Relaxed structures: In5Sn2Bi5

In In5Sn2Bi5, one Bi atom in 15 (12-fold site) was replaced by Mg or Ge. All runs used one cell of 36 atoms, in which the atoms and the lattice relaxed.

In5Sn2Bi5 (C2/m), relaxed in PBEsol:
{"group": "C2/m", "cell": {"a": 11.3, "b": 5.158, "c": 12.689, "beta": 113.36}, "sites": [["Bi", "2d", 0, 0.5, 0.5], ["Bi", "4i", 0.0076, 0, 0.3214], ["Bi", "4i", 0.2301, 0.5, 0.0799], ["In", "2a", 0, 0, 0], ["In", "4i", 0.2434, 0.5, 0.7491], ["In", "4i", 0.244, 0, 0.5806], ["Sn", "4i", 0.0085, 0.5, 0.1703]]}

In5Sn2Bi5 (C2/m), relaxed in r2SCAN (doubtful: it relaxed to a cell whose proportions differ from the given one's by over 8%):
{"group": "C2/m", "cell": {"a": 12.336, "b": 4.953, "c": 13.142, "beta": 115.56}, "sites": [["Bi", "2d", 0, 0.5, 0.5], ["Bi", "4i", 0.0279, 0, 0.3205], ["Bi", "4i", 0.2157, 0.5, 0.0981], ["In", "2a", 0, 0, 0], ["In", "4i", 0.2407, 0.5, 0.737], ["In", "4i", 0.2416, 0, 0.5804], ["Sn", "4i", 0.0047, 0.5, 0.8453]]}

In5Sn2Bi5 (C2/m), relaxed in HSE06:
{"group": "C2/m", "cell": {"a": 11.569, "b": 5.215, "c": 12.774, "beta": 114.03}, "sites": [["Bi", "2d", 0, 0.5, 0.5], ["Bi", "4i", 0.0091, 0, 0.3161], ["Bi", "4i", 0.2232, 0.5, 0.0802], ["In", "2a", 0, 0, 0], ["In", "4i", 0.24, 0, 0.5784], ["In", "4i", 0.2418, 0.5, 0.7493], ["Sn", "4i", 0.0102, 0.5, 0.1703]]}

Mg substituting for Bi (12-fold site) in In5Sn2Bi5 (C2/m), 1 in 15, relaxed in PBEsol:
{"group": "C2/m", "cell": {"a": 11.478, "b": 15.051, "c": 12.778, "beta": 113.78}, "sites": [["Bi", "4h", 0, 0.1671, 0.5], ["Bi", "4i", 0.0059, 0, 0.3262], ["Bi", "4i", 0.2383, 0.5, 0.0884], ["Bi", "8j", 0.0013, 0.3412, 0.3266], ["Bi", "8j", 0.2296, 0.1637, 0.0799], ["In", "2a", 0, 0, 0], ["In", "4g", 0, 0.332, 0], ["In", "4i", 0.2463, 0.5, 0.7415], ["In", "4i", 0.2491, 0.5, 0.4177], ["In", "8j", 0.2435, 0.3336, 0.5778], ["In", "8j", 0.2499, 0.331, 0.2544], ["Mg", "2d", 0, 0.5, 0.5], ["Sn", "4i", 0.0061, 0.5, 0.1623], ["Sn", "8j", 0.011, 0.1703, 0.1723]]}

Mg substituting for Bi (12-fold site) in In5Sn2Bi5 (C2/m), 1 in 15, relaxed in HSE06 (doubtful: it relaxed to a cell whose proportions differ from the given one's by over 8%):
{"group": "C2/m", "cell": {"a": 11.559, "b": 15.801, "c": 12.352, "beta": 111.72}, "sites": [["Bi", "4h", 0, 0.1537, 0.5], ["Bi", "4i", 0.0063, 0, 0.3247], ["Bi", "4i", 0.237, 0.5, 0.1106], ["Bi", "8j", 0.0046, 0.3433, 0.6874], ["Bi", "8j", 0.2131, 0.1618, 0.0574], ["In", "2a", 0, 0, 0], ["In", "4g", 0, 0.3305, 0], ["In", "4i", 0.2449, 0.5, 0.4078], ["In", "4i", 0.2453, 0.5, 0.7421], ["In", "8j", 0.229, 0.3361, 0.5619], ["In", "8j", 0.2442, 0.1802, 0.7451], ["Mg", "2d", 0, 0.5, 0.5], ["Sn", "4i", 0.0118, 0.5, 0.843], ["Sn", "8j", 0.0205, 0.1707, 0.1828]]}

Ge substituting for Bi (12-fold site) in In5Sn2Bi5 (C2/m), 1 in 15, relaxed in PBEsol:
{"group": "C2/m", "cell": {"a": 11.314, "b": 15.407, "c": 12.486, "beta": 112.69}, "sites": [["Bi", "4h", 0, 0.1628, 0.5], ["Bi", "4i", 0.01, 0, 0.3239], ["Bi", "4i", 0.2377, 0.5, 0.0874], ["Bi", "8j", 0.0066, 0.3416, 0.332], ["Bi", "8j", 0.2298, 0.165, 0.0832], ["Ge", "2d", 0, 0.5, 0.5], ["In", "2a", 0, 0, 0], ["In", "4g", 0, 0.3327, 0], ["In", "4i", 0.2338, 0.5, 0.7346], ["In", "4i", 0.2392, 0.5, 0.4233], ["In", "8j", 0.2474, 0.1662, 0.7462], ["In", "8j", 0.2475, 0.3302, 0.5827], ["Sn", "4i", 0.0035, 0.5, 0.1644], ["Sn", "8j", 0.0032, 0.1718, 0.1704]]}

Ge substituting for Bi (12-fold site) in In5Sn2Bi5 (C2/m), 1 in 15, relaxed in HSE06:
{"group": "C2/m", "cell": {"a": 11.654, "b": 16.022, "c": 12.094, "beta": 112.18}, "sites": [["Bi", "4h", 0, 0.15, 0.5], ["Bi", "4i", 0.0021, 0, 0.3192], ["Bi", "4i", 0.2296, 0.5, 0.087], ["Bi", "8j", 0.0153, 0.3471, 0.6848], ["Bi", "8j", 0.2107, 0.1637, 0.0526], ["Ge", "2d", 0, 0.5, 0.5], ["In", "2a", 0, 0, 0], ["In", "4g", 0, 0.3292, 0], ["In", "4i", 0.2389, 0.5, 0.4261], ["In", "4i", 0.242, 0.5, 0.7342], ["In", "8j", 0.2266, 0.3311, 0.5615], ["In", "8j", 0.2479, 0.1713, 0.7437], ["Sn", "4i", 0.0031, 0.5, 0.1651], ["Sn", "8j", 0.0279, 0.1751, 0.1897]]}
